Relaxed structures: TiPdGe

Films of TiPdGe with (10-10) faces were cut to different thicknesses. Each has the bulk's composition, and bare surfaces. The in-plane lattice was held at the bulk's, and all atoms relaxed.

The (10-10) surface of TiPdGe (P-62m), 7.6 Å film, relaxed in r2SCAN (VASP):
12
Lattice="6.5938 0 0 0 3.7224 0 0 0 18.6761" pbc="T T F"
Ge 3.188 0 6.265
Pd 5.011 1.861 6.64
Ti 0.599 0 6.742
Pd 2.465 1.861 7.906
Ge 0.071 1.861 8.49
Ti 4.643 0 8.704
Ti 1.346 0 9.972
Ge 3.368 1.861 10.187
Pd 5.762 1.861 10.77
Ti 3.896 0 11.934
Pd 1.714 1.861 12.036
Ge 6.485 0 12.411

The (10-10) surface of TiPdGe (P-62m), 13.2 Å film, relaxed in r2SCAN (VASP):
21
Lattice="6.5938 0 0 0 3.7224 0 0 0 24.3522" pbc="T T F"
Ge 3.19 0 6.252
Pd 5.015 1.861 6.638
Ti 0.594 0 6.718
Pd 2.495 1.861 7.896
Ge 0.078 1.861 8.462
Ti 4.602 0 8.712
Ti 1.389 0 9.846
Ge 3.295 1.861 10.255
Pd 5.706 1.861 10.705
Ge 0.004 0 12.176
Ti 3.875 0 12.176
Pd 1.721 1.861 12.176
Pd 5.706 1.861 13.648
Ge 3.295 1.861 14.097
Ti 1.389 0 14.506
Ti 4.602 0 15.64
Ge 0.078 1.861 15.89
Pd 2.495 1.861 16.456
Ti 0.594 0 17.634
Pd 5.015 1.861 17.714
Ge 3.19 0 18.1

The (10-10) surface of TiPdGe (P-62m), 18.9 Å film, relaxed in r2SCAN (VASP):
30
Lattice="6.5938 0 0 0 3.7224 0 0 0 30.0283" pbc="T T F"
Ge 3.194 0 6.233
Pd 5.016 1.861 6.618
Ti 0.597 0 6.695
Pd 2.499 1.861 7.879
Ge 0.08 1.861 8.437
Ti 4.6 0 8.696
Ti 1.385 0 9.83
Ge 3.288 1.861 10.245
Pd 5.703 1.861 10.677
Ti 3.875 0 12.16
Ge 6.593 0 12.15
Pd 1.714 1.861 12.175
Pd 5.738 1.861 13.632
Ge 3.301 1.861 14.071
Ti 1.362 0 14.51
Ti 4.659 0 15.518
Ge 0.004 1.861 15.957
Pd 2.441 1.861 16.396
Ti 0.578 0 17.868
Ge 3.296 0 17.878
Pd 5.011 1.861 17.853
Pd 2.406 1.861 19.352
Ge 6.585 1.861 19.783
Ti 4.682 0 20.198
Ti 1.303 0 21.332
Ge 3.377 1.861 21.591
Pd 5.796 1.861 22.15
Ti 3.894 0 23.333
Pd 1.719 1.861 23.41
Ge 6.491 0 23.796
